Computed properties of CsLi2Au3Br6 (C2/m)

CsLi2Au3Br6 was built from KAuBr2 (R-3m) by replacing 33.3% of the K by Cs in an ordered pattern, then replacing K by Li.

Method
r2SCAN: meta-GGA DFT (our DFT code), gave the structure
HSE06: hybrid DFT (our DFT code), at the r2SCAN geometry
PBEsol: plane-wave DFT (our DFT code), relaxed for itself

Computing times, on virtual CPUs of a shared AMD EPYC server
Method | k-points | One run
r2SCAN (our DFT code) | 4×4×4 | 80 s on 1 CPU
PBEsol (our DFT code) | 4×4×4 | 43 s on 1 CPU
r2SCAN+SOC (our DFT code) | 4×4×4 | 70 s on 2 CPUs
MS-B86bl (VASP) | 4×4×4 | not given
B1WC (VASP) | 2×2×2 | not given
HSE06 (our DFT code) | 2×2×2 | 48 s on 1 CPU
One run is the wall time to compute the 12-atom cell from scratch, at fixed geometry with those k-points, plus any analysis of its bands, orbitals and charges, which differs between methods.

An atom moved by 0.8 Å as the cell relaxed, so its bonds may not be those that it was built with. The cell's proportions changed by 34% as it relaxed. A machine-learned potential finds that this structure, once disturbed, distorts and gains at least 28 meV per atom. The formation energy's elemental references include the Br2 molecule.

Properties
Band gap (eV): r2SCAN gives 2.99, HSE06 gives 3.81, PBEsol gives 2.38
Formation energy (eV/atom): r2SCAN gives −1.023, PBEsol gives −0.881
Volume per atom (Å³): r2SCAN gives 33.45, PBEsol gives 32.02
Harmonic-mean electron mass (m_e): r2SCAN gives 0.363, PBEsol gives 0.335

In r2SCAN the valence edge is mainly Br p and Au d. In GPAW, PBEsol gives a band gap of 2.16 eV (while in our DFT code it gives 2.38 eV). The machine-learned potential PET-MAD-S 1.6 has no result, as it relaxes the parent to another structure.

Stability
At 0 K, r2SCAN finds a vibration that is very soft or unstable.

Structure
data_CsLi2Au3Br6
_symmetry_space_group_name_H-M 'C2/m'
_symmetry_Int_Tables_number 12
_cell_length_a 7.721
_cell_length_b 13.255
_cell_length_c 8.115
_cell_angle_alpha 90
_cell_angle_beta 104.83
_cell_angle_gamma 90
loop_
_atom_site_label
_atom_site_fract_x
_atom_site_fract_y
_atom_site_fract_z
Cs1 0 0 0
Li1 0 0.332 0
Br1 0.4891 0 0.2004
Br2 0.3563 0.2815 0.1995
Au1 0 0.5 0.5
Au2 0 0.2287 0.5